Relaxed structures: CuInSe2

In CuInSe2 at 2 GPa, every Se atom was replaced by S or Te. Each began in the structure of CuInSe2, and the atoms and the lattice relaxed at 2 GPa within its symmetry.

CuInS2 (P-4m2), at 2 GPa, relaxed in PBEsol (VASP):
{"group": "P-4m2", "cell": {"a": 3.875, "c": 5.402}, "sites": [["Cu", "1a", 0, 0, 0], ["In", "1c", 0.5, 0.5, 0.5], ["S", "2g", 0, 0.5, 0.7825]]}

CuInTe2 (P-4m2), at 2 GPa, relaxed in PBEsol (VASP):
{"group": "P-4m2", "cell": {"a": 4.331, "c": 6.098}, "sites": [["Cu", "1a", 0, 0, 0], ["In", "1c", 0.5, 0.5, 0.5], ["Te", "2g", 0, 0.5, 0.786]]}
